Crystal record: Al4TeSSe2 (P3m1)

This crystal was built from Ga2TeSe (P-6m2; itself made from GaSe by substitution) by replacing Ga by Al, then replacing 50% of the Te by S in an ordered pattern.

Structure relaxed by PBE+D3(BJ) in the program GPAW. Also run on that structure: G0W0@PBE (VASP). Relaxed separately: LDA+SOC (our DFT code).

Computing times, on virtual CPUs of a shared Intel Xeon (Granite Rapids) server
Method | k-points | One run
PBE+D3(BJ) (GPAW) | 7×7×2 | not given
LDA+SOC (our DFT code) | 7×7×2 | 1.7 min on 1 CPU
r2SCAN+D4 (our DFT code) | 7×7×2 | 21 s on 1 CPU
HSE06 (PySCF) | 4×4×1 | not given
G0W0@PBE (VASP) | 4×4×1 | not given
One run is the wall time to compute the 8-atom cell from scratch, at fixed geometry with those k-points, plus any analysis of its bands, orbitals and charges, which differs between methods.

The G0W0@PBE gap is rough, as its k-mesh is coarse. The formation energy's elemental references include the S8 molecule.

data_Al4TeSSe2
_symmetry_space_group_name_H-M 'P3m1'
_symmetry_Int_Tables_number 156
_cell_length_a 3.771
_cell_length_b 3.771
_cell_length_c 16.314
_cell_angle_alpha 90
_cell_angle_beta 90
_cell_angle_gamma 120
loop_
_atom_site_label
_atom_site_fract_x
_atom_site_fract_y
_atom_site_fract_z
Al1 0 0 0.9277
Al2 0.3333 0.6667 0.4084
Al3 0.3333 0.6667 0.5651
Al4 0 0 0.0846
Se1 0.3333 0.6667 0.8567
Se2 0.3333 0.6667 0.1553
S1 0 0 0.3495
Te1 0 0 0.6527

At 0 K, PBE+D3(BJ) finds no imaginary vibration at the zone centre, though PBE+D3(BJ) in our DFT code finds a vibration that is very soft or unstable. Its PBE+D3(BJ) energy of mixing from Al2TeSe and Al2SSe in the P-6m2 structure is +21 meV/atom.

Property | PBE+D3(BJ) | G0W0@PBE | LDA+SOC
Band gap (eV) | 0.61 | 1.42 | 0.17
Formation energy (eV/atom) | −0.587 | n/a | −0.619
Volume per atom (Å³) | 25.11 | n/a | 24.52
Bulk modulus (GPa) | 31 | n/a | n/a
Harmonic-mean electron mass (m_e) | 0.451 | n/a | n/a

In PBE+D3(BJ) the gap is indirect; the valence edge is mainly Te p.